Tetragonal TlGa2Sb3 from first principles

This crystal was derived from TlIn2P3 (I-4m2; itself made from InP by substitution) by replacing In by Ga, then replacing P by Sb.

How was it computed?
VASP relaxed the cell in PBE, with PBE PAW potentials (Ga_d, Sb, Tl_d), a 450 eV cutoff, Gaussian smearing of 0.1 eV. A copy was also relaxed with the machine-learned potential PET-OMat-S.

Computing times, on virtual CPUs of a shared server
Method | k-points | One run
PBE (VASP) | 10×10×10 | not given
r2SCAN (GPAW) | 10×10×10 | 43 min on 8 CPUs
PET-OMat-S | n/a | under 1 s on 1 CPU
One run is the wall time to compute the 6-atom cell from scratch, at fixed geometry with those k-points, plus any analysis of its bands, orbitals and charges, which differs between methods.

The density of states is a broadened average over interpolated bands, and can be 20% or more from the value at the Fermi level itself.

What does the calculation predict?
Property | Method and value
Formation energy (eV/atom) | PBE gives −0.044, PET-OMat-S gives −0.033
Volume per atom (Å³) | PBE gives 32.83, PET-OMat-S gives 32.91
Bulk modulus (GPa) | PET-OMat-S gives 38
Density of states at E_F (states/eV per atom) | PBE gives 0.06

It has no band gap in PBE. Local-orbital LDA in the program CP2K disagrees on the volume per atom, giving 30.30 Å³.

What is known of its stability?
At 0 K, PET-OMat-S finds no imaginary vibration in a supercell of 24 atoms.

Where are the atoms?
The crystal is tetragonal (I-4m2). Its primitive cell in JSON:
{"lattice_angstrom": [[0.0, -4.5099, 0.0], [-4.5099, 0.0, 0.0], [2.255, -2.255, -9.6854]], "species": ["Sb", "Sb", "Sb", "Ga", "Ga", "Tl"], "fractional": [[0.9066, 0.5934, 0.1868], [0.25, 0.25, 0.5], [0.5934, 0.9066, 0.8132], [0.6713, 0.3287, 0.6575], [0.3287, 0.6713, 0.3425], [0.0, 0.0, 0.0]]}